Relaxed structures: NdGa

Biaxial strain was applied to NdGa in the (010) plane. Positive strain is tensile. The atoms and the rest of the lattice relaxed, so that the only stress is the imposed one.

NdGa (Cmcm), spin-polarized, relaxed in PBE (VASP):
{"group": "Cmcm", "cell": {"a": 4.542, "b": 11.318, "c": 4.189}, "sites": [["Ga", "4c", 0, 0.4295, 0.75], ["Nd", "4c", 0, 0.1405, 0.75]]}

NdGa (Cmcm), -2% biaxial strain in the (010) plane, spin-polarized, relaxed in PBE (VASP):
{"group": "Cmcm", "cell": {"a": 4.451, "b": 11.504, "c": 4.105}, "sites": [["Ga", "4c", 0, 0.4303, 0.75], ["Nd", "4c", 0, 0.1426, 0.75]]}

NdGa (Cmcm), -1% biaxial strain in the (010) plane, spin-polarized, relaxed in PBE (VASP):
{"group": "Cmcm", "cell": {"a": 4.497, "b": 11.413, "c": 4.147}, "sites": [["Ga", "4c", 0, 0.4299, 0.75], ["Nd", "4c", 0, 0.1415, 0.75]]}

NdGa (Cmcm), +1% biaxial strain in the (010) plane, spin-polarized, relaxed in PBE (VASP):
{"group": "Cmcm", "cell": {"a": 4.588, "b": 11.221, "c": 4.231}, "sites": [["Ga", "4c", 0, 0.4293, 0.75], ["Nd", "4c", 0, 0.1394, 0.75]]}

NdGa (Cmcm), +2% biaxial strain in the (010) plane, spin-polarized, relaxed in PBE (VASP):
{"group": "Cmcm", "cell": {"a": 4.633, "b": 11.11, "c": 4.273}, "sites": [["Ga", "4c", 0, 0.4291, 0.75], ["Nd", "4c", 0, 0.1383, 0.75]]}

NdGa (Cmcm), +2% biaxial strain in the (010) plane, other dimensions held, spin-polarized, relaxed in PBE (VASP):
{"group": "Cmcm", "cell": {"a": 4.633, "b": 11.319, "c": 4.273}, "sites": [["Ga", "4c", 0, 0.4295, 0.75], ["Nd", "4c", 0, 0.1382, 0.75]]}
